Relaxed structures: CaWMnP2

A uniaxial stress strained CaWMnP2 along [100]. Positive strain is tensile. The atoms and the rest of the lattice relaxed, so that the only stress is the imposed one.

CaWMnP2 (I-4m2), -2% uniaxial strain along [100], spin-polarized, relaxed in PBEsol (VASP):
{"group": "Imm2", "cell": {"a": 3.839, "b": 3.947, "c": 10.673}, "sites": [["Ca", "2a", 0, 0, 0.0011], ["Mn", "2b", 0, 0.5, 0.7471], ["P", "2a", 0, 0, 0.3759], ["P", "2a", 0, 0, 0.6233], ["W", "2b", 0, 0.5, 0.2526]]}

CaWMnP2 (I-4m2), -2% uniaxial strain along [100], spin-polarized, relaxed in r2SCAN (VASP) (doubtful):
{"group": "Imm2", "cell": {"a": 3.809, "b": 3.937, "c": 11.859}, "sites": [["Ca", "2a", 0, 0, 0.0007], ["Mn", "2b", 0, 0.5, 0.7468], ["P", "2a", 0, 0, 0.3688], ["P", "2a", 0, 0, 0.6305], ["W", "2b", 0, 0.5, 0.2532]]}

CaWMnP2 (I-4m2), -1% uniaxial strain along [100], spin-polarized, relaxed in PBEsol (VASP):
{"group": "Imm2", "cell": {"a": 3.879, "b": 3.934, "c": 10.575}, "sites": [["Ca", "2a", 0, 0, 0.0005], ["Mn", "2b", 0, 0.5, 0.7486], ["P", "2a", 0, 0, 0.3765], ["P", "2a", 0, 0, 0.6231], ["W", "2b", 0, 0.5, 0.2513]]}

CaWMnP2 (I-4m2), -1% uniaxial strain along [100], spin-polarized, relaxed in r2SCAN (VASP) (doubtful):
{"group": "Imm2", "cell": {"a": 3.848, "b": 3.911, "c": 11.828}, "sites": [["Ca", "2a", 0, 0, 0.0003], ["Mn", "2b", 0, 0.5, 0.7485], ["P", "2a", 0, 0, 0.3688], ["P", "2a", 0, 0, 0.6309], ["W", "2b", 0, 0.5, 0.2515]]}

CaWMnP2 (I-4m2), +1% uniaxial strain along [100], spin-polarized, relaxed in PBEsol (VASP):
{"group": "Imm2", "cell": {"a": 3.9, "b": 3.957, "c": 10.473}, "sites": [["Ca", "2a", 0, 0, 0.0005], ["Mn", "2b", 0, 0.5, 0.7486], ["P", "2a", 0, 0, 0.3765], ["P", "2a", 0, 0, 0.6231], ["W", "2b", 0, 0.5, 0.2513]]}

CaWMnP2 (I-4m2), +1% uniaxial strain along [100], spin-polarized, relaxed in r2SCAN (VASP) (doubtful):
{"group": "Imm2", "cell": {"a": 3.86, "b": 3.926, "c": 11.779}, "sites": [["Ca", "2a", 0, 0, 0.0003], ["Mn", "2b", 0, 0.5, 0.7485], ["P", "2a", 0, 0, 0.3686], ["P", "2a", 0, 0, 0.6311], ["W", "2b", 0, 0.5, 0.2515]]}

CaWMnP2 (I-4m2), +2% uniaxial strain along [100], spin-polarized, relaxed in PBEsol (VASP):
{"group": "Imm2", "cell": {"a": 3.88, "b": 3.996, "c": 10.45}, "sites": [["Ca", "2a", 0, 0, 0.0011], ["Mn", "2b", 0, 0.5, 0.7473], ["P", "2a", 0, 0, 0.3761], ["P", "2a", 0, 0, 0.6229], ["W", "2b", 0, 0.5, 0.2525]]}

CaWMnP2 (I-4m2), +2% uniaxial strain along [100], spin-polarized, relaxed in r2SCAN (VASP) (doubtful):
{"group": "Imm2", "cell": {"a": 3.819, "b": 3.965, "c": 11.796}, "sites": [["Ca", "2a", 0, 0, 0.0008], ["Mn", "2b", 0, 0.5, 0.7465], ["P", "2a", 0, 0, 0.3684], ["P", "2a", 0, 0, 0.6309], ["W", "2b", 0, 0.5, 0.2535]]}

CaWMnP2 (I-4m2), +2% uniaxial strain along [100], other dimensions held, spin-polarized, relaxed in PBEsol (VASP):
{"group": "Imm2", "cell": {"a": 3.918, "b": 3.996, "c": 10.515}, "sites": [["Ca", "2a", 0, 0, 0.0007], ["Mn", "2b", 0, 0.5, 0.7482], ["P", "2a", 0, 0, 0.3748], ["P", "2a", 0, 0, 0.6245], ["W", "2b", 0, 0.5, 0.2517]]}

CaWMnP2 (I-4m2), +2% uniaxial strain along [100], other dimensions held, spin-polarized, relaxed in r2SCAN (VASP) (doubtful):
{"group": "Imm2", "cell": {"a": 3.887, "b": 3.965, "c": 11.801}, "sites": [["Ca", "2a", 0, 0, 0.0003], ["Mn", "2b", 0, 0.5, 0.7483], ["P", "2a", 0, 0, 0.3671], ["P", "2a", 0, 0, 0.6325], ["W", "2b", 0, 0.5, 0.2517]]}
